Computed properties of TiNb6C2N5 (Imm2)

This crystal was modelled from HfNb6C2N5 (Imm2; itself made from NbN by substitution) by replacing Hf by Ti.

r2SCAN: meta-GGA DFT (our DFT code), gave the structure
HSE06: hybrid DFT (our DFT code), relaxed for itself
PBEsol: plane-wave DFT (our DFT code), relaxed for itself

Computing times, on virtual CPUs of a shared Intel Xeon server
Method | k-points | One run
r2SCAN (our DFT code) | 10×10×10 | 3.6 min on 8 CPUs
PBEsol (our DFT code) | 10×10×10 | 3.8 min on 4 CPUs
r2SCAN+SOC (our DFT code) | 10×10×10 | 8.1 min on 6 CPUs
TM (VASP) | 10×10×10 | not given
HSE06 (our DFT code) | 10×10×10 | 2.4 min on 16 CPUs
One run is the wall time to compute the 14-atom cell from scratch, at fixed geometry with those k-points, plus any analysis of its bands, orbitals and charges, which differs between methods.

A machine-learned potential finds that this structure, once disturbed, distorts and gains at least 15 meV per atom. The formation energy's elemental references include diamond-cubic C. HSE06 tends to make a metal's bands too wide and its moments too large, so a GGA is often nearer to measurement. The density of states is a broadened average over interpolated bands, and can be 20% or more from the value at the Fermi level itself.

The crystal is orthorhombic (Imm2). Its primitive cell in fractional coordinates:
a, b, c = 3.119, 4.399, 11.281 Å; α, β, γ = 101.24°, 97.95°, 90°
C 0.7174 0.7174 0.4348
C 0.1425 0.1425 0.285
N 0.9971 0.9971 0.9943
N 0.8527 0.8527 0.7054
N 0.5713 0.5713 0.1426
N 0.4304 0.4304 0.8608
N 0.2882 0.2882 0.5764
Nb 0.8605 0.3605 0.721
Nb 0.7129 0.2129 0.4258
Nb 0.5724 0.0724 0.1448
Nb 0.4238 0.9238 0.8477
Nb 0.1467 0.6467 0.2934
Nb 0.9996 0.4996 0.9992
Ti 0.2844 0.7844 0.5688

Property | r2SCAN | HSE06 | PBEsol
Formation energy (eV/atom) | −1.107 | −1.048 | −1.115
Volume per atom (Å³) | 10.73 | 10.52 | 10.50
Density of states within 0.4 eV of E_F (states/eV per atom) | 0.43 | 0.34 | 0.44

It has no band gap in r2SCAN, and the states at the Fermi level are mainly Nb d. It has none in HSE06 either.

At 0 K, the machine-learned potential SevenNet-0 finds it unstable, with imaginary vibration at the zone centre (down to 141i cm⁻¹).